Relaxed structures: BaAlSiH

In BaAlSiH, every Al atom was replaced by B, Sc, Y or Tl. Each began in the structure of BaAlSiH, and the atoms and the lattice relaxed within its symmetry.

BaScSiH (P3m1), held on the lattice of BaAlSiH, relaxed in PBEsol (VASP):
{"group": "P3m1", "cell": {"a": 4.309, "c": 5.099}, "sites": [["Ba", "1b", "1/3", "2/3", 0.0143], ["H", "1a", 0, 0, 0.082], ["Sc", "1a", 0, 0, 0.4711], ["Si", "1c", "2/3", "1/3", 0.5755]]}
